Relaxed structures: In3GaPAs3

In In3GaPAs3, every P atom was replaced by N or Sb. Each began in the structure of In3GaPAs3, and the atoms and the lattice relaxed within its symmetry.

In3GaPAs3 (R3m), relaxed in MS1 (VASP):
{"group": "R3m", "cell": {"a": 4.218, "c": 41.553}, "sites": [["As", "3a", 0, 0, 0.0043], ["As", "3a", 0, 0, 0.2514], ["As", "3a", 0, 0, 0.4983], ["Ga", "3a", 0, 0, 0.0636], ["In", "3a", 0, 0, 0.3149], ["In", "3a", 0, 0, 0.5619], ["In", "3a", 0, 0, 0.8087], ["P", "3a", 0, 0, 0.7468]]}

In3GaPAs3 (R3m), relaxed in HSE06 (our DFT code):
{"group": "R3m", "cell": {"a": 4.206, "c": 41.394}, "sites": [["As", "3a", 0, 0, 0.0044], ["As", "3a", 0, 0, 0.2514], ["As", "3a", 0, 0, 0.4983], ["Ga", "3a", 0, 0, 0.0637], ["In", "3a", 0, 0, 0.315], ["In", "3a", 0, 0, 0.5618], ["In", "3a", 0, 0, 0.8086], ["P", "3a", 0, 0, 0.7468]]}

In3GaNAs3 (R3m), unstable to distortion according to a learned potential, relaxed in MS1 (VASP):
{"group": "R3m", "cell": {"a": 4.091, "c": 40.408}, "sites": [["As", "3a", 0, 0, 0.0089], ["As", "3a", 0, 0, 0.252], ["As", "3a", 0, 0, 0.4946], ["Ga", "3a", 0, 0, 0.0696], ["In", "3a", 0, 0, 0.3171], ["In", "3a", 0, 0, 0.5592], ["In", "3a", 0, 0, 0.801], ["N", "3a", 0, 0, 0.7475]]}

In3GaNAs3 (R3m), unstable to distortion according to a learned potential, relaxed in HSE06 (our DFT code):
{"group": "R3m", "cell": {"a": 4.076, "c": 40.199}, "sites": [["As", "3a", 0, 0, 0.0089], ["As", "3a", 0, 0, 0.2519], ["As", "3a", 0, 0, 0.4945], ["Ga", "3a", 0, 0, 0.0697], ["In", "3a", 0, 0, 0.317], ["In", "3a", 0, 0, 0.5592], ["In", "3a", 0, 0, 0.8012], ["N", "3a", 0, 0, 0.7478]]}

In3GaSbAs3 (R3m), relaxed in LDA (VASP):
{"group": "R3m", "cell": {"a": 4.272, "c": 41.847}, "sites": [["As", "3a", 0, 0, 0.001], ["As", "3a", 0, 0, 0.2511], ["As", "3a", 0, 0, 0.5012], ["Ga", "3a", 0, 0, 0.0591], ["In", "3a", 0, 0, 0.3135], ["In", "3a", 0, 0, 0.5637], ["In", "3a", 0, 0, 0.8136], ["Sb", "3a", 0, 0, 0.7468]]}

In3GaSbAs3 (R3m), relaxed in MS1 (VASP):
{"group": "R3m", "cell": {"a": 4.341, "c": 42.404}, "sites": [["As", "3a", 0, 0, 0.0013], ["As", "3a", 0, 0, 0.2509], ["As", "3a", 0, 0, 0.5008], ["Ga", "3a", 0, 0, 0.0597], ["In", "3a", 0, 0, 0.3137], ["In", "3a", 0, 0, 0.5634], ["In", "3a", 0, 0, 0.8134], ["Sb", "3a", 0, 0, 0.7467]]}
